La2PdSi (Amm2)

La2PdSi was built from La2CuSi (Amm2) by replacing Cu by Pd.

The geometry is from r2SCAN (our DFT code, 500 eV cutoff) under symmetry constraints. Values from the hybrid HSE06 (our DFT code) follow a separate relaxation.

Computing times, on virtual CPUs of a shared AMD EPYC server
Method | k-points | One run
r2SCAN (our DFT code) | 10×10×10 | 2 min on 1 CPU
r2SCAN+SOC (our DFT code) | 10×10×10 | 2.7 min on 2 CPUs
HSE06 (our DFT code) | 8×8×8 | 96 s on 4 CPUs
HISS+SOC (our DFT code) | 8×8×8 | 3.3 min on 16 CPUs
PBEsol+DMFT (w2dynamics) | 8×8×8 | not given
One run is the wall time to compute the 4-atom cell from scratch, at fixed geometry with those k-points, plus any analysis of its bands, orbitals and charges, which differs between methods. DMFT's k-points and times are for primitive cells, which can have fewer atoms, and one run covers its bands and all the iterations of its loop.

The plasma energy is the unscreened one, from the bands' slopes on the Fermi surface, which was sampled on a fine grid of its own, and not on the k-mesh. It is not the plasmon's energy, which is shifted by transitions between bands. Among metals that have been measured, Drude fits to optical data mostly come within 10% of such values for simple and noble metals. They are up to about 40% lower for transition metals and their compounds, and lower still for strongly correlated ones. The mean over directions is a root mean square. The product ρλ of resistivity and mean free path follows from the Fermi surface alone, which was sampled on a fine grid of its own, and not on the k-mesh. It assumes one mean free path λ for all electrons, and gives neither ρ nor λ by itself. The smaller it is, the less resistivity a thin film's or wire's surfaces add. As a guide to real films it is rough: among metals that have been measured, fits to resistivity against thickness match it for some, and are larger for most, at times tenfold. The mean over directions is a harmonic one. HSE06 tends to make a metal's bands too wide and its moments too large, so a GGA is often nearer to measurement.

Property | r2SCAN | HSE06
Formation energy (eV/atom) | −0.817 | −0.883
Volume per atom (Å³) | 26.31 | 26.47
Drude plasma energy (mean over directions), in eV | 1.67 | n/a
Resistivity times mean free path, ρλ (mean over directions), in 10⁻¹⁶ Ω m² | 45.7 | n/a

It has no band gap in r2SCAN. It has none in HSE06 or HISS+SOC either. PBEsol in our DFT code disagrees on the resistivity times mean free path, ρλ (mean over directions), giving 31.0 × 10⁻¹⁶ Ω m². PBEsol in the program GPAW has no result, as it didn't converge within the allowed steps. Dynamical mean-field theory (PBEsol+DMFT in w2dynamics; U = 5.1 eV and J = 0.7 eV on Pd d; no 4f states) describes the paramagnet at 600 K. Such results depend on U and J. The paramagnet is a Fermi liquid. It has a mass enhancement of 1.0 and no large unscreened d moment.

At 0 K, r2SCAN finds no imaginary vibration in a supercell of 108 atoms.

The crystal is orthorhombic (Amm2). Its primitive cell in extended XYZ format, in Å:
4
Lattice="4.3759 0 0 0 2.1288 5.6491 0 -2.1288 5.6491" pbc="T T T"
Si 2.188 0 4.861
Pd 0 0 3.273
La 0 0 11.254
La 2.188 0 8.158